Relaxed structures: ScB2

The amount of Ga in ScB2 was varied, by putting it in place of one Sc atom in cells of 54, 24 and 12 atoms. In each cell the atoms and the lattice relaxed.

ScB2 (P6/mmm), relaxed in SOGGA (VASP):
{"group": "P6/mmm", "cell": {"a": 3.127, "c": 3.477}, "sites": [["B", "2d", "1/3", "2/3", 0.5], ["Sc", "1a", 0, 0, 0]]}

ScB2 (P6/mmm), relaxed in r2SCAN+D3(BJ) (our DFT code):
{"group": "P6/mmm", "cell": {"a": 3.13, "c": 3.506}, "sites": [["B", "2d", "1/3", "2/3", 0.5], ["Sc", "1a", 0, 0, 0]]}

Ga substituting for Sc in ScB2 (P6/mmm), 5.56% Ga, relaxed in r2SCAN (our DFT code):
{"group": "R-3m", "cell": {"a": 9.395, "c": 21.168}, "sites": [["B", "18h", 0.1101, 0.5551, 0.4163], ["B", "18h", 0.1102, 0.5551, 0.2503], ["B", "18h", 0.1104, 0.5552, 0.9174], ["B", "18h", 0.1107, 0.5553, 0.0825], ["B", "18h", 0.1108, 0.5554, 0.7519], ["B", "18h", 0.1111, 0.5555, 0.5818], ["Ga", "3a", 0, 0, 0], ["Sc", "3b", 0, 0, 0.5], ["Sc", "6c", 0, 0, 0.168], ["Sc", "6c", 0, 0, 0.3336], ["Sc", "18f", 0, 0.3317, 0], ["Sc", "18g", 0, 0.333, 0.5]]}

Ga substituting for Sc in ScB2 (P6/mmm), 5.56% Ga, relaxed in PBEsol (our DFT code):
{"group": "R-3m", "cell": {"a": 9.347, "c": 20.92}, "sites": [["B", "18h", 0.1102, 0.5551, 0.4163], ["B", "18h", 0.1103, 0.5552, 0.2503], ["B", "18h", 0.1104, 0.5552, 0.9175], ["B", "18h", 0.1107, 0.5553, 0.7521], ["B", "18h", 0.1107, 0.5554, 0.0824], ["B", "18h", 0.1109, 0.5555, 0.5816], ["Ga", "3a", 0, 0, 0], ["Sc", "3b", 0, 0, 0.5], ["Sc", "6c", 0, 0, 0.1681], ["Sc", "6c", 0, 0, 0.3336], ["Sc", "18f", 0, 0.3315, 0], ["Sc", "18g", 0, 0.333, 0.5]]}

Ga substituting for Sc in ScB2 (P6/mmm), 5.56% Ga, relaxed in SOGGA (VASP):
{"group": "R-3m", "cell": {"a": 9.35, "c": 20.869}, "sites": [["B", "18h", 0.1102, 0.5551, 0.4163], ["B", "18h", 0.1104, 0.5552, 0.2503], ["B", "18h", 0.1104, 0.5552, 0.9175], ["B", "18h", 0.1107, 0.5554, 0.0824], ["B", "18h", 0.1108, 0.5554, 0.752], ["B", "18h", 0.111, 0.5555, 0.5817], ["Ga", "3a", 0, 0, 0], ["Sc", "3b", 0, 0, 0.5], ["Sc", "6c", 0, 0, 0.1681], ["Sc", "6c", 0, 0, 0.3336], ["Sc", "18f", 0, 0.3315, 0], ["Sc", "18g", 0, 0.333, 0.5]]}

Ga substituting for Sc in ScB2 (P6/mmm), 5.56% Ga, relaxed in r2SCAN+D3(BJ) (our DFT code):
{"group": "R-3m", "cell": {"a": 9.358, "c": 21.05}, "sites": [["B", "18h", 0.1101, 0.5551, 0.4163], ["B", "18h", 0.1102, 0.5551, 0.2503], ["B", "18h", 0.1104, 0.5552, 0.9174], ["B", "18h", 0.1107, 0.5554, 0.0825], ["B", "18h", 0.1109, 0.5554, 0.7518], ["B", "18h", 0.1111, 0.2222, 0.9152], ["Ga", "3a", 0, 0, 0], ["Sc", "3b", 0, 0, 0.5], ["Sc", "6c", 0, 0, 0.168], ["Sc", "6c", 0, 0, 0.3336], ["Sc", "18f", 0, 0.3317, 0], ["Sc", "18g", 0, 0.333, 0.5]]}

Ga substituting for Sc in ScB2 (P6/mmm), 5.56% Ga, relaxed in HSE06 (our DFT code):
{"group": "R-3m", "cell": {"a": 9.381, "c": 21.056}, "sites": [["B", "18h", 0.1101, 0.555, 0.2502], ["B", "18h", 0.1102, 0.5551, 0.4164], ["B", "18h", 0.1106, 0.5553, 0.9173], ["B", "18h", 0.1107, 0.5553, 0.7517], ["B", "18h", 0.1107, 0.5554, 0.0825], ["B", "18h", 0.1109, 0.5555, 0.5819], ["Ga", "3a", 0, 0, 0], ["Sc", "3b", 0, 0, 0.5], ["Sc", "6c", 0, 0, 0.1678], ["Sc", "6c", 0, 0, 0.3337], ["Sc", "18f", 0, 0.3322, 0], ["Sc", "18g", 0, 0.3331, 0.5]]}

Ga substituting for Sc in ScB2 (P6/mmm), 5.56% Ga, relaxed in HISS (our DFT code):
{"group": "R-3m", "cell": {"a": 9.355, "c": 21.019}, "sites": [["B", "18h", 0.11, 0.555, 0.2502], ["B", "18h", 0.1101, 0.5551, 0.4164], ["B", "18h", 0.1106, 0.5553, 0.9172], ["B", "18h", 0.1107, 0.5554, 0.0825], ["B", "18h", 0.1108, 0.5554, 0.7515], ["B", "18h", 0.1111, 0.5555, 0.5821], ["Ga", "3a", 0, 0, 0], ["Sc", "3b", 0, 0, 0.5], ["Sc", "6c", 0, 0, 0.1677], ["Sc", "6c", 0, 0, 0.3337], ["Sc", "18f", 0, 0.3324, 0], ["Sc", "18g", 0, 0.3331, 0.5]]}

Ga substituting for Sc in ScB2 (P6/mmm), 12.5% Ga, relaxed in r2SCAN (our DFT code):
{"group": "P6/mmm", "cell": {"a": 6.243, "c": 7.042}, "sites": [["B", "4h", "1/3", "2/3", 0.2462], ["B", "12o", 0.1671, 0.3343, 0.2527], ["Ga", "1a", 0, 0, 0], ["Sc", "1b", 0, 0, 0.5], ["Sc", "3f", 0, 0.5, 0], ["Sc", "3g", 0, 0.5, 0.5]]}

Ga substituting for Sc in ScB2 (P6/mmm), 12.5% Ga, relaxed in PBEsol (our DFT code):
{"group": "P6/mmm", "cell": {"a": 6.211, "c": 6.964}, "sites": [["B", "4h", "1/3", "2/3", 0.2463], ["B", "12o", 0.1672, 0.3344, 0.2533], ["Ga", "1a", 0, 0, 0], ["Sc", "1b", 0, 0, 0.5], ["Sc", "3f", 0, 0.5, 0], ["Sc", "3g", 0, 0.5, 0.5]]}

Ga substituting for Sc in ScB2 (P6/mmm), 12.5% Ga, relaxed in SOGGA (VASP):
{"group": "P6/mmm", "cell": {"a": 6.213, "c": 6.945}, "sites": [["B", "4h", "1/3", "2/3", 0.2464], ["B", "12o", 0.1671, 0.3343, 0.2531], ["Ga", "1a", 0, 0, 0], ["Sc", "1b", 0, 0, 0.5], ["Sc", "3f", 0, 0.5, 0], ["Sc", "3g", 0, 0.5, 0.5]]}

Ga substituting for Sc in ScB2 (P6/mmm), 12.5% Ga, relaxed in r2SCAN+D3(BJ) (our DFT code):
{"group": "P6/mmm", "cell": {"a": 6.218, "c": 7.002}, "sites": [["B", "4h", "1/3", "2/3", 0.2462], ["B", "12o", 0.1671, 0.3342, 0.2525], ["Ga", "1a", 0, 0, 0], ["Sc", "1b", 0, 0, 0.5], ["Sc", "3f", 0, 0.5, 0], ["Sc", "3g", 0, 0.5, 0.5]]}

Ga substituting for Sc in ScB2 (P6/mmm), 12.5% Ga, relaxed in HSE06 (our DFT code):
{"group": "P6/mmm", "cell": {"a": 6.233, "c": 7.002}, "sites": [["B", "4h", "1/3", "2/3", 0.2465], ["B", "12o", 0.1673, 0.3345, 0.2527], ["Ga", "1a", 0, 0, 0], ["Sc", "1b", 0, 0, 0.5], ["Sc", "3f", 0, 0.5, 0], ["Sc", "3g", 0, 0.5, 0.5]]}

Ga substituting for Sc in ScB2 (P6/mmm), 12.5% Ga, relaxed in HISS (our DFT code):
{"group": "P6/mmm", "cell": {"a": 6.213, "c": 6.99}, "sites": [["B", "4h", "1/3", "2/3", 0.2465], ["B", "12o", 0.1672, 0.3344, 0.2525], ["Ga", "1a", 0, 0, 0], ["Sc", "1b", 0, 0, 0.5], ["Sc", "3f", 0, 0.5, 0], ["Sc", "3g", 0, 0.5, 0.5]]}

Ga substituting for Sc in ScB2 (P6/mmm), 25% Ga, relaxed in r2SCAN (our DFT code):
{"group": "Fmmm", "cell": {"a": 6.19, "b": 7.118, "c": 10.713}, "sites": [["B", "16j", 0.25, 0.25, 0.0829], ["B", "16m", 0, 0.2435, 0.3331], ["Ga", "4a", 0, 0, 0], ["Sc", "4b", 0, 0, 0.5], ["Sc", "8d", 0.25, 0, 0.25]]}

Ga substituting for Sc in ScB2 (P6/mmm), 25% Ga, relaxed in PBEsol (our DFT code):
{"group": "Fmmm", "cell": {"a": 6.164, "b": 7.032, "c": 10.668}, "sites": [["B", "16j", 0.25, 0.25, 0.0829], ["B", "16m", 0, 0.2434, 0.333], ["Ga", "4a", 0, 0, 0], ["Sc", "4b", 0, 0, 0.5], ["Sc", "8d", 0.25, 0, 0.25]]}

Ga substituting for Sc in ScB2 (P6/mmm), 25% Ga, relaxed in SOGGA (VASP):
{"group": "Fmmm", "cell": {"a": 6.165, "b": 7.006, "c": 10.671}, "sites": [["B", "16j", 0.25, 0.25, 0.0829], ["B", "16m", 0, 0.2437, 0.3331], ["Ga", "4a", 0, 0, 0], ["Sc", "4b", 0, 0, 0.5], ["Sc", "8d", 0.25, 0, 0.25]]}

Ga substituting for Sc in ScB2 (P6/mmm), 25% Ga, relaxed in LDA (GPAW):
{"group": "Fmmm", "cell": {"a": 6.109, "b": 6.971, "c": 10.573}, "sites": [["B", "16j", 0.25, 0.25, 0.083], ["B", "16m", 0, 0.2432, 0.3329], ["Ga", "4a", 0, 0, 0], ["Sc", "4b", 0, 0, 0.5], ["Sc", "8d", 0.25, 0, 0.25]]}

Ga substituting for Sc in ScB2 (P6/mmm), 25% Ga, relaxed in r2SCAN+D3(BJ) (our DFT code):
{"group": "Fmmm", "cell": {"a": 6.166, "b": 7.073, "c": 10.671}, "sites": [["B", "16j", 0.25, 0.25, 0.0829], ["B", "16m", 0, 0.2437, 0.3331], ["Ga", "4a", 0, 0, 0], ["Sc", "4b", 0, 0, 0.5], ["Sc", "8d", 0.25, 0, 0.25]]}

Ga substituting for Sc in ScB2 (P6/mmm), 25% Ga, relaxed in HSE06 (our DFT code):
{"group": "Fmmm", "cell": {"a": 6.186, "b": 7.074, "c": 10.701}, "sites": [["B", "16j", 0.25, 0.25, 0.0831], ["B", "16m", 0, 0.2437, 0.3331], ["Ga", "4a", 0, 0, 0], ["Sc", "4b", 0, 0, 0.5], ["Sc", "8d", 0.25, 0, 0.25]]}

Ga substituting for Sc in ScB2 (P6/mmm), 25% Ga, relaxed in HISS (our DFT code):
{"group": "Fmmm", "cell": {"a": 6.167, "b": 7.055, "c": 10.668}, "sites": [["B", "16j", 0.25, 0.25, 0.083], ["B", "16m", 0, 0.2439, 0.3331], ["Ga", "4a", 0, 0, 0], ["Sc", "4b", 0, 0, 0.5], ["Sc", "8d", 0.25, 0, 0.25]]}
